Magnetic moments of SrMn2Sb2O7 (R32)

The starting structure is that of BaSb2Al2O7 (R32), with Al replaced by Mn, and Ba replaced by Sr.

VASP relaxed the atoms and the lattice in PBE+U, with PBE PAW potentials (O, Mn_pv, Sr_sv, Sb), a 520 eV cutoff, Gaussian smearing of 0.05 eV, U = 3.9 eV on Mn d and 5×5×5 k-points along the computed cell's own vectors. r2SCAN was run once at that geometry, with no U, from the same starting spins. The spins are collinear and spin–orbit coupling is left out, so no moment has an orbital part. An atom's moment is the part within a sphere round it, so the atoms' moments needn't add up to the cell's. In a test, such moments on V to Ni lay typically 0.2 to 0.4 μB from measured ordered moments. In a test, a search of spin orders like the one below ended with antiparallel spins for three in four known antiferromagnets, and with parallel ones for seven in eight ferromagnets.

Computing times, on virtual CPUs of a shared server
Method | k-points | Work | Runs | Total CPU time
PBE+U (VASP) | 5×5×5 | 1 cell of 12 atoms, relaxed | 8 | 4.6 h
r2SCAN (VASP) | 5×5×5 | 1 cell of 12 atoms, fixed geometry | 1 | 23 min
A total includes any relaxation, mostly from another method's geometry, and further runs for band edges, spin states, other properties or references, whose cells and meshes can differ.

In a metal, r2SCAN tends to overstate moments. The PBE+U formation energy is against the pure elements, each relaxed by the same method but with no U on Mn. It includes the fitted corrections of Wang et al. (2021) that the Materials Project uses: −0.687 eV for each O and −1.668 eV for each Mn. In a test on known compounds, such values lay typically 0.05 eV per atom from measured enthalpies, and over 0.18 in one case of ten. It doesn't show whether the crystal is stable against other compounds.

The crystal is trigonal, R32 (No. 155, hexagonal axes), with a = 5.639 Å, c = 23.859 Å. These and the sites are of the conventional cell, and the computed one has 12 atoms.

Element | Site | Position | Spin moment in PBE+U (μB) | Spin moment in r2SCAN (μB)
O | 18f | 0.3534, 0.3113, 0.1005 | −0.03 | 0.02
O | 3a | 0, 0, 0 | −0.28 | −0.15
Mn | 6c | 0, 0, 0.0775 | 4.05 | 3.78
Sr | 3b | 0, 0, 1/2 | 0.01 | 0.01
Sb | 6c | 0, 0, 0.2753 | 0.01 | 0.02

Net spin moment of the 12-atom cell: PBE+U gives 8.00 μB, r2SCAN gives 8.00 μB
Formation energy: PBE+U gives −2.006 eV/atom
Volume: PBE+U gives 18.25 Å³ per atom

In PBE+U the state given has parallel spins, and no gap or one of under 0.1 eV. Its spins started with sizes of 5 μB on Mn. The crystal was first relaxed from a start with parallel spins, and two other patterns of signs were then tried at that geometry. The first state is the one given. The nearest other had antiparallel spins that cancel, and lay 22 meV per atom of Mn above it. An order that wasn't tried may lie lower. The relaxation kept the symmetry of the atoms and their starting spins. Any distortions of under 0.02 Å were then averaged out.